Tetragonal Ti3Nb2 from first principles

The starting structure is a calculated one from the Alexandria database (agm003288105).

Structure relaxed by r2SCAN in our DFT code. Also run on that structure: the hybrid HSE06 (our DFT code). Relaxed separately: PBEsol (our DFT code) and the machine-learned potential PET-MAD-S 1.6.

Computing times, on virtual CPUs of a shared AMD EPYC server
Method | k-points | One run
r2SCAN (our DFT code) | 12×12×12 | 55 s on 1 CPU
r2SCAN (VASP) | 12×12×12 | not given
PBEsol (our DFT code) | 12×12×12 | 40 s on 1 CPU
OFR2 (VASP) | 12×12×12 | not given
r2SCAN+D3(BJ) (our DFT code) | 12×12×12 | 53 s on 1 CPU
TM (VASP) | 12×12×12 | not given
HSE06 (our DFT code) | 11×11×11 | 54 s on 12 CPUs
PET-MAD-S 1.6 | n/a | under 1 s on 1 CPU
One run is the wall time to compute the 5-atom cell from scratch, at fixed geometry with those k-points, plus any analysis of its bands, orbitals and charges, which differs between methods.

HSE06 tends to make a metal's bands too wide and its moments too large, so a GGA is often nearer to measurement. The density of states is a broadened average over interpolated bands, and can be 20% or more from the value at the Fermi level itself.

data_Ti3Nb2
_symmetry_space_group_name_H-M 'I4/mmm'
_symmetry_Int_Tables_number 139
_cell_length_a 3.448
_cell_length_b 3.448
_cell_length_c 14.635
_cell_angle_alpha 90
_cell_angle_beta 90
_cell_angle_gamma 90
loop_
_atom_site_label
_atom_site_fract_x
_atom_site_fract_y
_atom_site_fract_z
Ti1 0 0 0
Ti2 0 0 0.1983
Nb1 0 0 0.3979

Property | Method and value
Formation energy (eV/atom) | r2SCAN gives 0.087, PBEsol gives 0.066, PET-MAD-S 1.6 gives 0.096
Volume per atom (Å³) | r2SCAN gives 17.40, PBEsol gives 16.82, PET-MAD-S 1.6 gives 17.50
Bulk modulus (GPa) | PBEsol gives 137
Density of states at E_F (states/eV per atom) | r2SCAN gives 1.63, HSE06 gives 1.19, PBEsol gives 1.65
Shear modulus (GPa) | PBEsol gives 25
Debye temperature from elasticity (K) | PBEsol gives 258
Highest phonon at Γ (cm⁻¹) | PBEsol gives 249, PET-MAD-S 1.6 gives 218

It has no band gap in r2SCAN, and the states at the Fermi level are mainly Ti d and Nb d. It has none in HSE06 either.

At 0 K, PBEsol finds no imaginary vibration at the zone centre, though PET-MAD-S 1.6 finds it unstable against strain. In r2SCAN it is unstable against its elements.